Relaxed structures: TiMoTe4

One point defect at a time was put into TiMoTe4: Ti vacancy; O interstitial. The perfect cell has 24 atoms. Its lattice was held, and the atoms relaxed.

A neutral Ti vacancy in TiMoTe4 (P-6m2), 24-atom cell, relaxed in rev-vdW-DF2 (VASP):
{"group": "P-6m2", "cell": {"a": 7.247, "c": 13.77}, "sites": [["Mo", "1b", 0, 0, 0.5], ["Mo", "3k", 0.5003, 0.0006, 0.5], ["Te", "2g", 0, 0, 0.1308], ["Te", "2h", "1/3", "2/3", 0.3711], ["Te", "6n", 0.3331, 0.1665, 0.3705], ["Te", "6n", 0.5025, 0.0049, 0.1304], ["Ti", "3j", 0.3327, 0.1664, 0]]}

A neutral O interstitial in TiMoTe4 (P-6m2), 24-atom cell, relaxed in rev-vdW-DF2 (VASP):
{"group": "P-6m2", "cell": {"a": 7.247, "c": 13.77}, "sites": [["Mo", "1f", "2/3", "1/3", 0.5], ["Mo", "3k", 0.167, 0.3341, 0.5], ["O", "1c", "1/3", "2/3", 0], ["Te", "2g", 0, 0, 0.3715], ["Te", "2i", "2/3", "1/3", 0.1262], ["Te", "6n", 0.1589, 0.3179, 0.141], ["Te", "6n", 0.5, 0, 0.3706], ["Ti", "1a", 0, 0, 0], ["Ti", "3j", 0.0238, 0.5119, 0]]}
